Crystal record: GeHf2SiSb2 (P-4m2)

GeHf2SiSb2 was derived from GeNb2SiSb2 (P-4m2) by replacing Nb by Hf.

Our DFT code relaxed the cell in r2SCAN, with our DFT code's soft PAW datasets, plane waves to 500 eV, Gaussian smearing of 0.1 eV. A copy was also relaxed with PBEsol (our DFT code).

Computing times, on virtual CPUs of a shared AMD EPYC server
Method | k-points | One run
r2SCAN (our DFT code) | 10×10×5 | 95 s on 1 CPU
PBEsol (our DFT code) | 10×10×5 | 57 s on 1 CPU
r2SCAN+D3(BJ) (our DFT code) | 10×10×5 | 51 s on 1 CPU
mBEEF (VASP) | 10×10×5 | not given
HSE06 (our DFT code) | 8×8×4 | 1.8 min on 4 CPUs
One run is the wall time to compute the 6-atom cell from scratch, at fixed geometry with those k-points, plus any analysis of its bands, orbitals and charges, which differs between methods.

The plasma energy is the unscreened one, from the bands' slopes on the Fermi surface, which was sampled on a fine grid of its own, and not on the k-mesh. It is not the plasmon's energy, which is shifted by transitions between bands. Among metals that have been measured, Drude fits to optical data mostly come within 10% of such values for simple and noble metals. They are up to about 40% lower for transition metals and their compounds, and lower still for strongly correlated ones. The mean over directions is a root mean square, and can be far from the value in any one direction: here the values in the basal plane and along c differ by a factor of up to 2.0. Spin-orbit coupling can matter with Hf: in tests on metals with 5d elements, it lowered the plasma energy by 5% typically and 17% at most. The resistivity is only the part that phonons cause in a perfect, ordered crystal, by the Boltzmann equation with harmonic phonons and no thermal expansion. In tests, half of 74 compounds measured 1.1 to 2 times r2SCAN's value, or 1.2 to 2.1 times PBEsol's, in part from their defects. A quarter measured more, carbides often several times as much, and a few about a third less than was computed. Spin-orbit coupling is left out, and can matter with Hf: in tests with Ta, W, Re, Ir and Pt, leaving it out put the resistivity 4 to 36% low. The mean over directions is the inverse of the mean conductivity, and is near a polycrystal's value.

data_GeHf2SiSb2
_symmetry_space_group_name_H-M 'P-4m2'
_symmetry_Int_Tables_number 115
_cell_length_a 3.765
_cell_length_b 3.765
_cell_length_c 8.584
_cell_angle_alpha 90
_cell_angle_beta 90
_cell_angle_gamma 90
loop_
_atom_site_label
_atom_site_fract_x
_atom_site_fract_y
_atom_site_fract_z
Si1 0.5 0.5 0
Ge1 0 0 0
Hf1 0 0.5 0.2454
Sb1 0.5 0 0.3885

At 0 K, r2SCAN finds no imaginary vibration in a supercell of 192 atoms.

Property | r2SCAN | PBEsol
Formation energy (eV/atom) | −0.516 | −0.568
Volume per atom (Å³) | 20.28 | 19.79
Resistivity from phonons at 300 K (mean over directions), in μΩ cm | 21.5 | 19.1
Drude plasma energy (mean over directions), in eV | 4.53 | 4.44

It has no band gap in r2SCAN, and the states at the Fermi level are mainly Hf d and Sb p. It has none in HSE06 either.